Relaxed structures: La2Cd2Ge

A uniaxial stress strained La2Cd2Ge along [100]. Positive strain is tensile. The atoms and the rest of the lattice relaxed, so that the only stress is the imposed one.

La2Cd2Ge (Cmcm), -1.5% uniaxial strain along [100], relaxed in r2SCAN (VASP):
{"group": "Cmcm", "cell": {"a": 4.236, "b": 28.616, "c": 4.661}, "sites": [["Cd", "4c", 0, 0.3772, 0.75], ["Cd", "4c", 0, 0.4746, 0.75], ["Ge", "4c", 0, 0.1825, 0.25], ["La", "4c", 0, 0.0794, 0.75], ["La", "4c", 0, 0.2944, 0.25]]}

La2Cd2Ge (Cmcm), -1.5% uniaxial strain along [100], relaxed in PBEsol (VASP):
{"group": "Cmcm", "cell": {"a": 4.175, "b": 28.342, "c": 4.58}, "sites": [["Cd", "4c", 0, 0.3772, 0.75], ["Cd", "4c", 0, 0.4743, 0.75], ["Ge", "4c", 0, 0.1818, 0.25], ["La", "4c", 0, 0.0796, 0.75], ["La", "4c", 0, 0.2933, 0.25]]}

La2Cd2Ge (Cmcm), -0.75% uniaxial strain along [100], relaxed in r2SCAN (VASP):
{"group": "Cmcm", "cell": {"a": 4.268, "b": 28.582, "c": 4.645}, "sites": [["Cd", "4c", 0, 0.3771, 0.75], ["Cd", "4c", 0, 0.4745, 0.75], ["Ge", "4c", 0, 0.1821, 0.25], ["La", "4c", 0, 0.0796, 0.75], ["La", "4c", 0, 0.2942, 0.25]]}

La2Cd2Ge (Cmcm), -0.75% uniaxial strain along [100], relaxed in PBEsol (VASP):
{"group": "Cmcm", "cell": {"a": 4.207, "b": 28.314, "c": 4.562}, "sites": [["Cd", "4c", 0, 0.3771, 0.75], ["Cd", "4c", 0, 0.4742, 0.75], ["Ge", "4c", 0, 0.1814, 0.25], ["La", "4c", 0, 0.0799, 0.75], ["La", "4c", 0, 0.2931, 0.25]]}

La2Cd2Ge (Cmcm), +0.75% uniaxial strain along [100], relaxed in r2SCAN (VASP):
{"group": "Cmcm", "cell": {"a": 4.333, "b": 28.506, "c": 4.617}, "sites": [["Cd", "4c", 0, 0.377, 0.75], ["Cd", "4c", 0, 0.4743, 0.75], ["Ge", "4c", 0, 0.1815, 0.25], ["La", "4c", 0, 0.0801, 0.75], ["La", "4c", 0, 0.2939, 0.25]]}

La2Cd2Ge (Cmcm), +0.75% uniaxial strain along [100], relaxed in PBEsol (VASP):
{"group": "Cmcm", "cell": {"a": 4.271, "b": 28.254, "c": 4.531}, "sites": [["Cd", "4c", 0, 0.3768, 0.75], ["Cd", "4c", 0, 0.4739, 0.75], ["Ge", "4c", 0, 0.1808, 0.25], ["La", "4c", 0, 0.0804, 0.75], ["La", "4c", 0, 0.2928, 0.25]]}

La2Cd2Ge (Cmcm), +1.5% uniaxial strain along [100], relaxed in r2SCAN (VASP):
{"group": "Cmcm", "cell": {"a": 4.365, "b": 28.465, "c": 4.605}, "sites": [["Cd", "4c", 0, 0.3769, 0.75], ["Cd", "4c", 0, 0.4742, 0.75], ["Ge", "4c", 0, 0.1813, 0.25], ["La", "4c", 0, 0.0803, 0.75], ["La", "4c", 0, 0.2938, 0.25]]}

La2Cd2Ge (Cmcm), +1.5% uniaxial strain along [100], relaxed in PBEsol (VASP):
{"group": "Cmcm", "cell": {"a": 4.302, "b": 28.224, "c": 4.517}, "sites": [["Cd", "4c", 0, 0.3767, 0.75], ["Cd", "4c", 0, 0.4738, 0.75], ["Ge", "4c", 0, 0.1806, 0.25], ["La", "4c", 0, 0.0807, 0.75], ["La", "4c", 0, 0.2927, 0.25]]}

La2Cd2Ge (Cmcm), +1.5% uniaxial strain along [100], other dimensions held, relaxed in r2SCAN (VASP):
{"group": "Cmcm", "cell": {"a": 4.365, "b": 28.542, "c": 4.631}, "sites": [["Cd", "4c", 0, 0.3769, 0.75], ["Cd", "4c", 0, 0.4743, 0.75], ["Ge", "4c", 0, 0.1815, 0.25], ["La", "4c", 0, 0.0803, 0.75], ["La", "4c", 0, 0.294, 0.25]]}

La2Cd2Ge (Cmcm), +1.5% uniaxial strain along [100], other dimensions held, relaxed in PBEsol (VASP):
{"group": "Cmcm", "cell": {"a": 4.302, "b": 28.283, "c": 4.546}, "sites": [["Cd", "4c", 0, 0.3767, 0.75], ["Cd", "4c", 0, 0.4739, 0.75], ["Ge", "4c", 0, 0.1808, 0.25], ["La", "4c", 0, 0.0806, 0.75], ["La", "4c", 0, 0.293, 0.25]]}
